Magnetic moments of Mg2CoV2O8 (Cmce)

The starting structure is Materials Project mp-1222196.

VASP relaxed the atoms and the lattice in PBE+U, with PBE PAW potentials (O, Mg, V_pv, Co), a 520 eV cutoff, Gaussian smearing of 0.05 eV, U = 3.25 eV on V d, U = 3.32 eV on Co d and 4×4×3 k-points along the computed cell's own vectors. r2SCAN was run once at that geometry, with no U, from the same starting spins. The spins are collinear and spin–orbit coupling is left out, so no moment has an orbital part. An atom's moment is the part within a sphere round it, so the atoms' moments needn't add up to the cell's. In a test, such moments on V to Ni lay typically 0.2 to 0.4 μB from measured ordered moments. In a test, a search of spin orders like the one below ended with antiparallel spins for three in four known antiferromagnets, and with parallel ones for seven in eight ferromagnets.

Computing times, on virtual CPUs of a shared Intel Xeon server
Method | k-points | Work | Runs | Total CPU time
PBE+U (VASP) | 4×4×3 | 1 cell of 26 atoms, relaxed | 8 | 6.4 h
r2SCAN (VASP) | 4×4×3 | 1 cell of 26 atoms, fixed geometry | 1 | 84 min
A total includes any relaxation, mostly from another method's geometry, and further runs for band edges, spin states, other properties or references, whose cells and meshes can differ.

The PBE+U formation energy is against the pure elements, each relaxed by the same method but with no U on V or Co. It includes the fitted corrections of Wang et al. (2021) that the Materials Project uses: −0.687 eV for each O, −1.700 eV for each V and −1.638 eV for each Co. In a test on known compounds, such values lay typically 0.05 eV per atom from measured enthalpies, and over 0.18 in one case of ten. It doesn't show whether the crystal is stable against other compounds.

The crystal is orthorhombic (Cmce). Its 26-atom cell in fractional coordinates:
a, b, c = 6.555, 6.555, 8.41 Å; α, β, γ = 90°, 90°, 124.5°
O 0.3472 0.1133 0.0006
O 0.1133 0.3472 0.9994
O 0.6133 0.8472 0.5006
O 0.8472 0.6133 0.4994
O 0.6528 0.8867 0.9994
O 0.8867 0.6528 0.0006
O 0.3867 0.1528 0.4994
O 0.1528 0.3867 0.5006
O 0.7501 0.2499 0.2259
O 0.2499 0.7501 0.7741
O 0.7499 0.2501 0.7259
O 0.2501 0.7499 0.2741
O 0.5021 0.4979 0.2454
O 0.4979 0.5021 0.7546
O 0.9979 0.0021 0.7454
O 0.0021 0.9979 0.2546
Mg 0.3844 0.1156 0.25
Mg 0.1156 0.3844 0.75
Mg 0.6156 0.8844 0.75
Mg 0.8844 0.6156 0.25
V 0.8791 0.1209 0.1198
V 0.1209 0.8791 0.8802
V 0.6209 0.3791 0.6198
V 0.3791 0.6209 0.3802
Co 0.5 0.5 0
Co 0 0 0.5

Spin moments in μB, in the same order of atoms:
PBE+U: 0.01 0.01 0.01 0.01 0.01 0.01 0.01 0.01 0.00 0.00 0.00 0.00 0.02 0.02 0.02 0.02 0.00 0.00 0.00 0.00 0.08 0.08 0.08 0.08 2.70 2.70
r2SCAN: 0.02 0.02 0.02 0.02 0.02 0.02 0.02 0.02 0.00 0.00 0.00 0.00 0.04 0.04 0.04 0.04 0.00 0.00 0.00 0.00 0.06 0.06 0.06 0.06 2.66 2.66

Property | Method and value
Net spin moment of the 26-atom cell | PBE+U gives 6.00 μB, r2SCAN gives 6.00 μB
Formation energy | PBE+U gives −2.486 eV/atom
Volume | PBE+U gives 11.46 Å³ per atom

In PBE+U the state given has parallel spins, and a gap at the computed k-points. Its spins started with sizes of 3 μB on V and 4 μB on Co. The crystal was first relaxed from a start with parallel spins, and one other pattern of signs was then tried at that geometry. The first state is the one given. The other had antiparallel spins that cancel, and lay within 1 meV per atom of Co of it, above or below. So small a difference leaves the true order open. The same was done from low starting moments on Co, which ended 64 meV per atom higher, with up to 0.9 μB on Co. The relaxation kept the symmetry of the atoms and their starting spins. Any distortions of under 0.02 Å were then averaged out.